Cubic CrAg3Se4 from first principles

The starting structure is a calculated one, made by putting other elements into a structure from the Materials Project or the Crystallography Open Database and relaxing it with the learned potential PET-OMat.

Structure relaxed by PBEsol in the program VASP. Relaxed separately: the machine-learned potential MACE-MPA-0.

Computing times, on virtual CPUs of a shared Intel Xeon server
Method | k-points | One run
PBEsol (VASP) | 6×6×6 | not given
r2SCAN (GPAW) | 6×6×6 | 2.8 min on 8 CPUs
TASK (VASP) | 6×6×6 | not given
HSE06 (VASP) | 4×4×4 | not given
MACE-MPA-0 | n/a | under 1 s on 1 CPU
PBEsol+DMFT (w2dynamics) | 6×6×6 | not given
One run is the wall time to compute the 8-atom cell from scratch, at fixed geometry with those k-points, plus any analysis of its bands, orbitals and charges, which differs between methods. DMFT's k-points and times are for primitive cells, which can have fewer atoms, and one run covers its bands and all the iterations of its loop.

The density of states is a broadened average over interpolated bands, and can be 20% or more from the value at the Fermi level itself. Bulk CrAg3Se4 was computed with parallel spins. At its relaxed geometry under PBEsol, one antiparallel start ends about 105 meV per magnetic atom higher, and no other order was tried.

The crystal is cubic (P-43m). Its primitive cell in JSON:
{"lattice_angstrom": [[6.0754, 0.0, 0.0], [0.0, 6.0754, 0.0], [0.0, 0.0, 6.0754]], "species": ["Cr", "Se", "Se", "Se", "Se", "Ag", "Ag", "Ag"], "fractional": [[0.5, 0.5, 0.5], [0.2761, 0.2761, 0.2761], [0.2761, 0.7239, 0.7239], [0.7239, 0.7239, 0.2761], [0.7239, 0.2761, 0.7239], [0.0, 0.5, 0.5], [0.5, 0.0, 0.5], [0.5, 0.5, 0.0]]}

Formation energy (eV/atom): PBEsol gives −0.105, MACE-MPA-0 gives −0.182
Spin moment per atom (μB): PBEsol gives 0.14
Volume per atom (Å³): PBEsol gives 28.03, MACE-MPA-0 gives 32.17
Bulk modulus (GPa): MACE-MPA-0 gives 18
Density of states at E_F (states/eV per atom): PBEsol gives 0.48

It has no band gap in PBEsol, and the states at the Fermi level are mainly Cr d, Se p and Ag d. Dynamical mean-field theory (PBEsol+DMFT in w2dynamics; U = 4.5 eV and J = 0.7 eV on Cr d; a static U of 3 eV on Se p) describes the paramagnet at 600 K. Such results depend on U and J, and some true Mott insulators stay metals. The paramagnet is a metal whose quasiparticles are damped, so its mass enhancement is rough. It has a mass enhancement of 2.5 and unscreened d moments of up to 1.6 μB.

At 0 K, MACE-MPA-0 finds no imaginary vibration in a supercell of 64 atoms.